Computed properties of AgAu6In5 (P3m1)

This crystal was built from AgCu6In5 (P3m1; itself made from Cu by substitution) by replacing Cu by Au.

PBEsol: plane-wave DFT (VASP), gave the structure

Computing times, on virtual CPUs of a shared Intel Xeon server
Method | k-points | One run
PBEsol (VASP) | 13×13×2 | not given
MS2 (GPAW) | 13×13×2 | 9.4 min on 8 CPUs
One run is the wall time to compute the 12-atom cell from scratch, at fixed geometry with those k-points, plus any analysis of its bands, orbitals and charges, which differs between methods.

A machine-learned potential finds that this structure, once disturbed, distorts and gains at least 79 meV per atom. The density of states is a broadened average over interpolated bands, and can be 20% or more from the value at the Fermi level itself.

Trigonal, P3m1 (No. 156), with a = 3.163 Å, c = 27.635 Å
Au 1b (1/3, 2/3, 0.0220), 1b (1/3, 2/3, 0.3946), 1c (2/3, 1/3, 0.4730), 1c (2/3, 1/3, 0.6293), 1b (1/3, 2/3, 0.7077), 1c (2/3, 1/3, 0.9440)
Ag 1b (1/3, 2/3, 0.8669)
In 1c (2/3, 1/3, 0.1028), 1b (1/3, 2/3, 0.2084), 1c (2/3, 1/3, 0.3137), 1b (1/3, 2/3, 0.5511), 1c (2/3, 1/3, 0.7863)

Property | PBEsol
Formation energy (eV/atom) | 0.002
Volume per atom (Å³) | 19.95
Density of states within 0.4 eV of E_F (states/eV per atom) | 0.34

It has no band gap in PBEsol. The machine-learned potential MACE-MPA-0 has no result, as it relaxes the crystal to another structure.